Relaxed structures: CaZnSbH

In CaZnSbH, one Sb atom in 8 was replaced by S or Sn. All runs used one cell of 32 atoms, in which the atoms and the lattice relaxed.

CaZnSbH (R3m), relaxed in SG4 (VASP):
{"group": "R3m", "cell": {"a": 4.279, "c": 15.584}, "sites": [["Ca", "3a", 0, 0, 0.9992], ["H", "3a", 0, 0, 0.3016], ["Sb", "3a", 0, 0, 0.798], ["Zn", "3a", 0, 0, 0.1938]]}

S substituting for Sb in CaZnSbH (R3m), 1 in 8, relaxed in r2SCAN (VASP):
{"group": "R3m", "cell": {"a": 8.542, "c": 31.622}, "sites": [["Ca", "3a", 0, 0, 0.0012], ["Ca", "3a", 0, 0, 0.5001], ["Ca", "9b", 0.0023, 0.5011, 0.9994], ["Ca", "9b", 0.1675, 0.3349, 0.8337], ["H", "3a", 0, 0, 0.35], ["H", "3a", 0, 0, 0.8499], ["H", "9b", 0.0111, 0.5055, 0.8495], ["H", "9b", 0.1739, 0.3478, 0.6849], ["S", "3a", 0, 0, 0.0951], ["Sb", "3a", 0, 0, 0.5998], ["Sb", "9b", 0.0011, 0.5006, 0.6007], ["Sb", "9b", 0.0021, 0.501, 0.1009], ["Zn", "3a", 0, 0, 0.4027], ["Zn", "3a", 0, 0, 0.903], ["Zn", "9b", 0.0031, 0.5016, 0.9029], ["Zn", "9b", 0.1682, 0.3363, 0.7374]]}

S substituting for Sb in CaZnSbH (R3m), 1 in 8, relaxed in PBEsol (Quantum ESPRESSO):
{"group": "R3m", "cell": {"a": 8.451, "c": 31.154}, "sites": [["Ca", "3a", 0, 0, 0.0015], ["Ca", "3a", 0, 0, 0.5007], ["Ca", "9b", 0.0017, 0.5008, 0], ["Ca", "9b", 0.1675, 0.3351, 0.8341], ["H", "3a", 0, 0, 0.3488], ["H", "3a", 0, 0, 0.8486], ["H", "9b", 0.0088, 0.5044, 0.8485], ["H", "9b", 0.1733, 0.3465, 0.6838], ["S", "3a", 0, 0, 0.0953], ["Sb", "3a", 0, 0, 0.6006], ["Sb", "9b", 0.0012, 0.5006, 0.6015], ["Sb", "9b", 0.002, 0.501, 0.1018], ["Zn", "3a", 0, 0, 0.4025], ["Zn", "3a", 0, 0, 0.9026], ["Zn", "9b", 0.0032, 0.5016, 0.9027], ["Zn", "9b", 0.1687, 0.3374, 0.7373]]}

S substituting for Sb in CaZnSbH (R3m), 1 in 8, relaxed in SG4 (VASP):
{"group": "R3m", "cell": {"a": 8.444, "c": 31.229}, "sites": [["Ca", "3a", 0, 0, 0.0015], ["Ca", "3a", 0, 0, 0.5009], ["Ca", "9b", 0.0013, 0.5007, 0.0002], ["Ca", "9b", 0.1674, 0.3347, 0.8342], ["H", "3a", 0, 0, 0.3487], ["H", "3a", 0, 0, 0.8484], ["H", "9b", 0.0083, 0.5041, 0.8484], ["H", "9b", 0.1728, 0.3457, 0.6837], ["S", "3a", 0, 0, 0.0951], ["Sb", "3a", 0, 0, 0.6007], ["Sb", "9b", 0.0012, 0.5006, 0.6015], ["Sb", "9b", 0.0019, 0.501, 0.1018], ["Zn", "3a", 0, 0, 0.4024], ["Zn", "3a", 0, 0, 0.9025], ["Zn", "9b", 0.0032, 0.5016, 0.9026], ["Zn", "9b", 0.1691, 0.3382, 0.7372]]}

Sn substituting for Sb in CaZnSbH (R3m), 1 in 8, spin-polarized, relaxed in r2SCAN (VASP):
{"group": "R3m", "cell": {"a": 8.613, "c": 31.8}, "sites": [["Ca", "3a", 0, 0, 0.0003], ["Ca", "3a", 0, 0, 0.4997], ["Ca", "9b", 0.0017, 0.5009, 0.0003], ["Ca", "9b", 0.0018, 0.5009, 0.4997], ["H", "3a", 0, 0, 0.1492], ["H", "3a", 0, 0, 0.6493], ["H", "9b", 0.004, 0.502, 0.149], ["H", "9b", 0.1717, 0.3435, 0.9836], ["Sb", "3a", 0, 0, 0.3997], ["Sb", "9b", 0.0003, 0.5001, 0.3998], ["Sb", "9b", 0.0005, 0.5003, 0.9001], ["Sn", "3a", 0, 0, 0.8991], ["Zn", "3a", 0, 0, 0.0966], ["Zn", "3a", 0, 0, 0.5966], ["Zn", "9b", 0.0012, 0.5006, 0.0965], ["Zn", "9b", 0.0039, 0.502, 0.5976]]}

Sn substituting for Sb in CaZnSbH (R3m), 1 in 8, spin-polarized, relaxed in PBEsol (Quantum ESPRESSO):
{"group": "R3m", "cell": {"a": 8.523, "c": 31.322}, "sites": [["Ca", "3a", 0, 0, 0.0002], ["Ca", "3a", 0, 0, 0.5008], ["Ca", "9b", 0.1674, 0.3349, 0.3335], ["Ca", "9b", 0.1675, 0.3349, 0.8341], ["H", "3a", 0, 0, 0.3497], ["H", "3a", 0, 0, 0.8498], ["H", "9b", 0.0096, 0.5048, 0.3486], ["H", "9b", 0.1684, 0.3369, 0.1832], ["Sb", "3a", 0, 0, 0.6011], ["Sb", "9b", 0.1668, 0.3337, 0.9343], ["Sb", "9b", 0.1671, 0.3343, 0.434], ["Sn", "3a", 0, 0, 0.1018], ["Zn", "3a", 0, 0, 0.4033], ["Zn", "3a", 0, 0, 0.9032], ["Zn", "9b", 0.1672, 0.3344, 0.2366], ["Zn", "9b", 0.1689, 0.3378, 0.7356]]}
